Relaxed structures: Sc2VAsO8

Biaxial strain was applied to Sc2VAsO8 in the (001) plane. Positive strain is tensile. Indices refer to the conventional cell of the ordered crystal (Amm2). The atoms and the rest of the lattice relaxed, so that the only stress is the imposed one.

Sc2VAsO8 (Amm2), relaxed in HSE06 (VASP):
{"group": "Amm2", "cell": {"a": 6.646, "b": 5.608, "c": 8.407}, "sites": [["As", "2a", 0, 0, 0.6468], ["O", "4c", 0.2079, 0, 0.7575], ["O", "4c", 0.2981, 0, 0.2426], ["O", "4d", 0, 0.2493, 0.0293], ["O", "4e", 0.5, 0.2386, 0.9725], ["Sc", "4c", 0.2539, 0, 0.9965], ["V", "2b", 0.5, 0, 0.3564]]}

Sc2VAsO8 (Amm2), +0.75% biaxial strain in the (001) plane, relaxed in HSE06 (VASP):
{"group": "Amm2", "cell": {"a": 6.696, "b": 5.65, "c": 8.343}, "sites": [["As", "2a", 0, 0, 0.6449], ["O", "4c", 0.2069, 0, 0.7562], ["O", "4c", 0.2994, 0, 0.244], ["O", "4d", 0, 0.2487, 0.0286], ["O", "4e", 0.5, 0.2376, 0.9731], ["Sc", "4c", 0.2543, 0, 0.9964], ["V", "2b", 0.5, 0, 0.3586]]}

Sc2VAsO8 (Amm2), +0.75% biaxial strain in the (001) plane, relaxed in PBEsol (VASP):
{"group": "Amm2", "cell": {"a": 6.646, "b": 5.655, "c": 8.29}, "sites": [["As", "2a", 0, 0, 0.6434], ["O", "4c", 0.2127, 0, 0.7544], ["O", "4c", 0.2954, 0, 0.2454], ["O", "4d", 0, 0.2464, 0.0243], ["O", "4e", 0.5, 0.2365, 0.9765], ["Sc", "4c", 0.2541, 0, 0.9971], ["V", "2b", 0.5, 0, 0.3612]]}

Sc2VAsO8 (Amm2), +0.75% biaxial strain in the (001) plane, relaxed in r2SCAN (VASP):
{"group": "Amm2", "cell": {"a": 6.672, "b": 5.671, "c": 8.288}, "sites": [["As", "2a", 0, 0, 0.6424], ["O", "4c", 0.2099, 0, 0.7532], ["O", "4c", 0.2954, 0, 0.2462], ["O", "4d", 0, 0.2486, 0.025], ["O", "4e", 0.5, 0.2372, 0.9767], ["Sc", "4c", 0.2535, 0, 0.9969], ["V", "2b", 0.5, 0, 0.3615]]}

Sc2VAsO8 (Amm2), +1.5% biaxial strain in the (001) plane, relaxed in HSE06 (VASP):
{"group": "Amm2", "cell": {"a": 6.745, "b": 5.692, "c": 8.281}, "sites": [["As", "2a", 0, 0, 0.643], ["O", "4c", 0.2059, 0, 0.7549], ["O", "4c", 0.3007, 0, 0.2455], ["O", "4d", 0, 0.2483, 0.0279], ["O", "4e", 0.5, 0.2367, 0.9737], ["Sc", "4c", 0.2549, 0, 0.9962], ["V", "2b", 0.5, 0, 0.3608]]}

Sc2VAsO8 (Amm2), +1.5% biaxial strain in the (001) plane, relaxed in PBEsol (VASP):
{"group": "Amm2", "cell": {"a": 6.696, "b": 5.697, "c": 8.222}, "sites": [["As", "2a", 0, 0, 0.6412], ["O", "4c", 0.2117, 0, 0.7528], ["O", "4c", 0.2968, 0, 0.247], ["O", "4d", 0, 0.2456, 0.0236], ["O", "4e", 0.5, 0.2353, 0.9772], ["Sc", "4c", 0.2547, 0, 0.9969], ["V", "2b", 0.5, 0, 0.3637]]}

Sc2VAsO8 (Amm2), +1.5% biaxial strain in the (001) plane, relaxed in r2SCAN (VASP):
{"group": "Amm2", "cell": {"a": 6.721, "b": 5.713, "c": 8.221}, "sites": [["As", "2a", 0, 0, 0.6403], ["O", "4c", 0.2089, 0, 0.7517], ["O", "4c", 0.2966, 0, 0.2479], ["O", "4d", 0, 0.2479, 0.0242], ["O", "4e", 0.5, 0.2361, 0.9774], ["Sc", "4c", 0.254, 0, 0.9967], ["V", "2b", 0.5, 0, 0.3639]]}

Sc2VAsO8 (Amm2), +2.25% biaxial strain in the (001) plane, relaxed in HSE06 (VASP):
{"group": "Amm2", "cell": {"a": 6.795, "b": 5.734, "c": 8.221}, "sites": [["As", "2a", 0, 0, 0.6411], ["O", "4c", 0.2049, 0, 0.7537], ["O", "4c", 0.302, 0, 0.2469], ["O", "4d", 0, 0.248, 0.0272], ["O", "4e", 0.5, 0.2358, 0.9742], ["Sc", "4c", 0.2554, 0, 0.996], ["V", "2b", 0.5, 0, 0.3629]]}

Sc2VAsO8 (Amm2), +2.25% biaxial strain in the (001) plane, relaxed in PBEsol (VASP):
{"group": "Amm2", "cell": {"a": 6.745, "b": 5.739, "c": 8.154}, "sites": [["As", "2a", 0, 0, 0.639], ["O", "4c", 0.2108, 0, 0.7512], ["O", "4c", 0.2981, 0, 0.2487], ["O", "4d", 0, 0.2449, 0.0228], ["O", "4e", 0.5, 0.2342, 0.978], ["Sc", "4c", 0.2553, 0, 0.9967], ["V", "2b", 0.5, 0, 0.3663]]}

Sc2VAsO8 (Amm2), +2.25% biaxial strain in the (001) plane, relaxed in r2SCAN (VASP):
{"group": "Amm2", "cell": {"a": 6.771, "b": 5.756, "c": 8.151}, "sites": [["As", "2a", 0, 0, 0.6381], ["O", "4c", 0.208, 0, 0.75], ["O", "4c", 0.2979, 0, 0.2497], ["O", "4d", 0, 0.2473, 0.0233], ["O", "4e", 0.5, 0.2351, 0.9782], ["Sc", "4c", 0.2545, 0, 0.9966], ["V", "2b", 0.5, 0, 0.3665]]}

Sc2VAsO8 (Amm2), +2.25% biaxial strain in the (001) plane, other dimensions held, relaxed in HSE06 (VASP):
{"group": "Amm2", "cell": {"a": 6.795, "b": 5.734, "c": 8.407}, "sites": [["As", "2a", 0, 0, 0.646], ["O", "4c", 0.2028, 0, 0.7589], ["O", "4c", 0.3038, 0, 0.242], ["O", "4d", 0, 0.2496, 0.0323], ["O", "4e", 0.5, 0.2372, 0.9693], ["Sc", "4c", 0.2557, 0, 0.9957], ["V", "2b", 0.5, 0, 0.3575]]}

Sc2VAsO8 (Amm2), +2.25% biaxial strain in the (001) plane, other dimensions held, relaxed in PBEsol (VASP):
{"group": "Amm2", "cell": {"a": 6.745, "b": 5.739, "c": 8.359}, "sites": [["As", "2a", 0, 0, 0.6444], ["O", "4c", 0.2082, 0, 0.7572], ["O", "4c", 0.3001, 0, 0.2432], ["O", "4d", 0, 0.2468, 0.0285], ["O", "4e", 0.5, 0.2357, 0.9724], ["Sc", "4c", 0.2555, 0, 0.9964], ["V", "2b", 0.5, 0, 0.3601]]}

Sc2VAsO8 (Amm2), +2.25% biaxial strain in the (001) plane, other dimensions held, relaxed in r2SCAN (VASP):
{"group": "Amm2", "cell": {"a": 6.771, "b": 5.756, "c": 8.353}, "sites": [["As", "2a", 0, 0, 0.6434], ["O", "4c", 0.2057, 0, 0.7558], ["O", "4c", 0.2999, 0, 0.2442], ["O", "4d", 0, 0.2492, 0.0288], ["O", "4e", 0.5, 0.2366, 0.9728], ["Sc", "4c", 0.2547, 0, 0.9963], ["V", "2b", 0.5, 0, 0.3606]]}
